Computed properties of PdGa4 (Ccce)

This crystal was modelled from PdSn4 (Ccce) by replacing Sn by Ga.

Method
VASP relaxed the cell in PBEsol, with PBE PAW potentials (Ga_d, Pd), a 500 eV cutoff, Gaussian smearing of 0.1 eV. A copy was also relaxed with the machine-learned potential MACE-MPA-0.

Computing times, on virtual CPUs of a shared Intel Xeon server
Method | k-points | One run
PBEsol (VASP) | 6×6×5 | 3.8 min on 2 CPUs
r2SCAN (VASP) | 6×6×5 | 2.5 min on 4 CPUs
MACE-MPA-0 | n/a | under 1 s on 1 CPU
One run is the wall time to compute the 10-atom cell from scratch, at fixed geometry with those k-points, plus any analysis of its bands, orbitals and charges, which differs between methods.

In a related crystal, the density of states at E_F still moved on a denser k-mesh. The density of states is a broadened average over interpolated bands, and can be 20% or more from the value at the Fermi level itself.

Properties
Method | Formation energy (eV/atom) | Volume per atom (Å³) | Density of states at E_F (states/eV per atom)
PBEsol | −0.241 | 17.28 | 0.32
MACE-MPA-0 | −0.243 | 18.32 | n/a

It has no band gap in PBEsol.

Stability
At 0 K, MACE-MPA-0 finds it unstable, with imaginary vibration at the zone centre (down to 44i cm⁻¹). r2SCAN in the program VASP relaxes the crystal into a higher symmetry, or very nearly so.

Structure
The crystal is orthorhombic (Ccce). Its primitive cell in JSON:
{"lattice_angstrom": [[2.7492, -5.8382, 0.0], [2.7492, 5.8382, 0.0], [0.0, 0.0, 5.3835]], "species": ["Pd", "Pd", "Ga", "Ga", "Ga", "Ga", "Ga", "Ga", "Ga", "Ga"], "fractional": [[0.0, 0.0, 0.5], [0.5, 0.5, 0.0], [0.3376, 0.0538, 0.8065], [0.1624, 0.4462, 0.6935], [0.6624, 0.9462, 0.8065], [0.8376, 0.5538, 0.6935], [0.0538, 0.3376, 0.1935], [0.4462, 0.1624, 0.3065], [0.9462, 0.6624, 0.1935], [0.5538, 0.8376, 0.3065]]}